Crystal record: Ta4V6GaSi (P-3m1)

This crystal was modelled from Ta4V6GeSi (P-3m1; itself made from Ta2V3Ge by substitution) by replacing Ge by Ga.

Structure relaxed by r2SCAN in the program VASP. Relaxed separately: PBEsol (VASP) and the machine-learned potential PET-OMat-S.

Computing times, on virtual CPUs of a shared Intel Xeon server
Method | k-points | One run
r2SCAN (VASP) | 8×8×4 | 3.2 min on 4 CPUs
PBEsol (VASP) | 8×8×4 | 2.9 min on 2 CPUs
MS2 (VASP) | 8×8×4 | 6.5 min on 2 CPUs
PET-OMat-S | n/a | under 1 s on 1 CPU
One run is the wall time to compute the 12-atom cell from scratch, at fixed geometry with those k-points, plus any analysis of its bands, orbitals and charges, which differs between methods.

The density of states is a broadened average over interpolated bands, and can be 20% or more from the value at the Fermi level itself.

The crystal is trigonal, P-3m1 (No. 164), with a = 4.917 Å, c = 8.459 Å. Its sites are Si 1a (0, 0, 0); V 6i (0.3432, 0.1716, 0.246); Ga 1b (0, 0, 1/2); Ta 2d (1/3, 2/3, 0.061), 2d (1/3, 2/3, 0.438).

Formation energy (eV/atom): r2SCAN gives −0.285, PBEsol gives −0.281, PET-OMat-S gives −0.255
Volume per atom (Å³): r2SCAN gives 14.76, PBEsol gives 14.44, PET-OMat-S gives 14.98
Bulk modulus (GPa): PET-OMat-S gives 183
Density of states within 0.4 eV of E_F (states/eV per atom): r2SCAN gives 1.01, PBEsol gives 1.00

It has no band gap in r2SCAN, and the states at the Fermi level are mainly V d and Ta d.

At 0 K, PET-OMat-S finds no imaginary vibration in a supercell of 48 atoms.